YbPdIr (Imma)

YbPdIr was built from YbIr2 (Fd-3m) by replacing 50% of the Ir by Pd in an ordered pattern. Relaxed with PBEsol (VASP) in place of PBEsol (ABINIT), this cell has proportions that differ by 3%, so its geometry is uncertain.

Method
We optimised the atoms and lattice with plane-wave r2SCAN in VASP, keeping the symmetry. We then ran the hybrid HSE06 (VASP) on the result. For comparison we relaxed it with PBEsol (ABINIT).

Computing times, on virtual CPUs of a shared Intel Xeon server
Method | k-points | One run
r2SCAN (VASP) | 8×8×8 | not given
PBEsol (ABINIT) | 8×8×8 | 5 min on 16 CPUs
r2SCAN-L (VASP) | 8×8×8 | not given
SCAN (VASP) | 8×8×8 | not given
HSE06 (VASP) | 6×6×6 | not given
One run is the wall time to compute the 6-atom cell from scratch, at fixed geometry with those k-points, plus any analysis of its bands, orbitals and charges, which differs between methods. HSE06 (VASP) takes its exact exchange from every second k-point along each axis.

r2SCAN: The 4f electrons are frozen in the core as in Yb2+, so there are no 4f levels or moments. HSE06: The 4f electrons are frozen in the core as in Yb2+, so there are no 4f levels or moments. r2SCAN (VASP): With the Yb_2 pseudopotential, volumes can be far from those in all-electron runs with the same functional: YbO's is 5% smaller and YbF2's over 10% smaller, while YbS's is 4% larger. PBEsol (VASP): With the Yb_2 pseudopotential, volumes can be far from those in all-electron runs with the same functional: YbO's is 5% smaller and YbF2's over 10% smaller, while YbS's is 4% larger. HSE06 tends to make a metal's bands too wide and its moments too large, so a GGA is often nearer to measurement. The density of states is a broadened average over interpolated bands, and can be 20% or more from the value at the Fermi level itself.

Structure
data_YbPdIr
_symmetry_space_group_name_H-M 'Imma'
_symmetry_Int_Tables_number 74
_cell_length_a 5.119
_cell_length_b 5.343
_cell_length_c 7.743
_cell_angle_alpha 90
_cell_angle_beta 90
_cell_angle_gamma 90
loop_
_atom_site_label
_atom_site_fract_x
_atom_site_fract_y
_atom_site_fract_z
Yb1 0 0.25 0.6198
Pd1 0 0 0
Ir1 0.25 0.25 0.25

Properties
Formation energy (eV/atom): r2SCAN gives −0.821, PBEsol gives −0.588
Volume per atom (Å³): r2SCAN gives 17.65, PBEsol gives 17.65
Density of states within 0.4 eV of E_F (states/eV per atom): r2SCAN gives 0.52, HSE06 gives 0.32, PBEsol gives 4.86

It has no band gap in r2SCAN, and the states at the Fermi level are mainly Ir d and Pd d. It has none in HSE06 either. In VASP, PBEsol gives a formation energy of −0.717 eV/atom (while in ABINIT it gives −0.588 eV/atom), a volume per atom of 17.23 Å³ (while in ABINIT it gives 17.65 Å³) and a density of states within 0.4 eV of E_F of 0.55 states/eV per atom (while in ABINIT it gives 4.86 states/eV per atom).

Stability
At 0 K, the machine-learned potential SevenNet-l3i5 finds it unstable, with imaginary vibration at the zone centre (down to 26i cm⁻¹).